Trigonal Hf3Se4Te2 from first principles

Hf3Se4Te2 was derived from Pt3Se4Te2 (P-3m1; itself made from PtSe2 by substitution) by replacing Pt by Hf.

How was it computed?
We optimised the atoms and lattice with plane-wave rev-vdW-DF2 in VASP, keeping the symmetry.

Computing times, on virtual CPUs of a shared server
Method | k-points | One run
rev-vdW-DF2 (VASP) | 9×9×2 | 2.9 min on 8 CPUs
SCAN (VASP) | 9×9×2 | 16 min on 4 CPUs
One run is the wall time to compute the 9-atom cell from scratch, at fixed geometry with those k-points, plus any analysis of its bands, orbitals and charges, which differs between methods.

The cell's proportions changed by 33% as it relaxed. The density of states is a broadened average over interpolated bands, and can be 20% or more from the value at the Fermi level itself.

Where are the atoms?
The crystal is trigonal (P-3m1). Its primitive cell in fractional coordinates:
a, b, c = 3.795, 3.795, 19.156 Å; α, β, γ = 90°, 90°, 120°
Se 0.3333 0.6667 0.4187
Se 0.6667 0.3333 0.2619
Se 0.3333 0.6667 0.7381
Se 0.6667 0.3333 0.5813
Te 0.3333 0.6667 0.085
Te 0.6667 0.3333 0.915
Hf 0 0 0.8169
Hf 0 0 0.1831
Hf 0 0 0.5

What does the calculation predict?
Method | Formation energy (eV/atom) | Volume per atom (Å³) | Density of states at E_F (states/eV per atom)
rev-vdW-DF2 | −1.164 | 26.54 | 0.19

It has no band gap in rev-vdW-DF2, and the states at the Fermi level are mainly Hf d.